Relaxed structures: Sb2Te3

Films of Sb2Te3 with (100) faces were cut to different thicknesses. Each has the bulk's composition, and bare surfaces. The in-plane lattice was held at the bulk's, and all atoms relaxed.

The (100) surface of Sb2Te3 (Immm), 4.3 Å film, relaxed in PBEsol (VASP):
20
Lattice="22.5998 0 0 0 6.2237 0 0 0 15.1517" pbc="T T F"
Te 8.656 3.112 4.704
Te 13.943 3.112 4.704
Sb 9.004 0 5.171
Sb 13.596 0 5.171
Te 11.3 0 6.925
Te 0 0 7.412
Te 7.448 0 7.441
Te 15.152 0 7.441
Sb 8.276 3.112 7.415
Sb 14.324 3.112 7.415
Sb 3.024 0 7.737
Sb 19.576 0 7.737
Te 3.852 3.112 7.71
Te 11.3 3.112 7.74
Te 18.748 3.112 7.71
Te 0 3.112 8.226
Sb 2.296 3.112 9.98
Sb 20.304 3.112 9.98
Te 2.644 0 10.448
Te 19.956 0 10.448

The (100) surface of Sb2Te3 (Immm), 6.5 Å film, relaxed in PBEsol (VASP):
30
Lattice="22.5998 0 0 0 6.2237 0 0 0 17.3034" pbc="T T F"
Te 0 0 5.778
Te 0 3.112 6.386
Sb 3.531 0 6.462
Sb 19.069 0 6.462
Te 4.14 3.112 6.481
Te 18.459 3.112 6.481
Te 8.901 3.112 6.756
Te 13.699 3.112 6.756
Sb 8.62 0 7.228
Sb 13.98 0 7.228
Te 1.747 0 8.652
Te 5.679 0 8.652
Te 11.3 0 8.652
Te 16.921 0 8.652
Te 20.853 0 8.652
Sb 1.948 3.112 8.652
Sb 6.166 3.112 8.652
Te 11.3 3.112 8.652
Sb 16.434 3.112 8.652
Sb 20.652 3.112 8.652
Sb 8.62 0 10.075
Sb 13.98 0 10.075
Te 8.901 3.112 10.547
Te 13.699 3.112 10.547
Sb 3.531 0 10.841
Sb 19.069 0 10.841
Te 4.14 3.112 10.823
Te 18.459 3.112 10.823
Te 0 3.112 10.917
Te 0 0 11.526

The (100) surface of Sb2Te3 (Immm), 8.6 Å film, relaxed in PBEsol (VASP):
40
Lattice="22.5998 0 0 0 6.2237 0 0 0 19.4551" pbc="T T F"
Te 8.359 3.112 6.099
Te 14.24 3.112 6.099
Sb 8.543 0 6.271
Sb 14.057 0 6.271
Te 11.3 3.112 6.623
Te 0 0 6.784
Sb 3.087 0 7.123
Sb 19.512 0 7.123
Te 3.706 3.112 7.06
Te 18.894 3.112 7.06
Te 11.3 0 7.293
Te 0 3.112 7.507
Te 6.36 0 8.241
Te 16.24 0 8.241
Sb 6.476 3.112 8.382
Sb 16.124 3.112 8.382
Sb 2.181 3.112 9.516
Sb 20.419 3.112 9.516
Te 2.141 0 9.741
Te 20.459 0 9.741
Te 9.159 3.112 9.715
Te 13.441 3.112 9.715
Sb 9.119 0 9.939
Sb 13.481 0 9.939
Sb 4.824 0 11.073
Sb 17.776 0 11.073
Te 4.94 3.112 11.214
Te 17.66 3.112 11.214
Te 11.3 0 11.948
Te 0 3.112 12.163
Sb 8.213 3.112 12.332
Sb 14.387 3.112 12.332
Te 7.594 0 12.395
Te 15.006 0 12.395
Te 11.3 3.112 12.671
Te 0 0 12.832
Sb 2.757 3.112 13.184
Sb 19.843 3.112 13.184
Te 2.941 0 13.356
Te 19.659 0 13.356
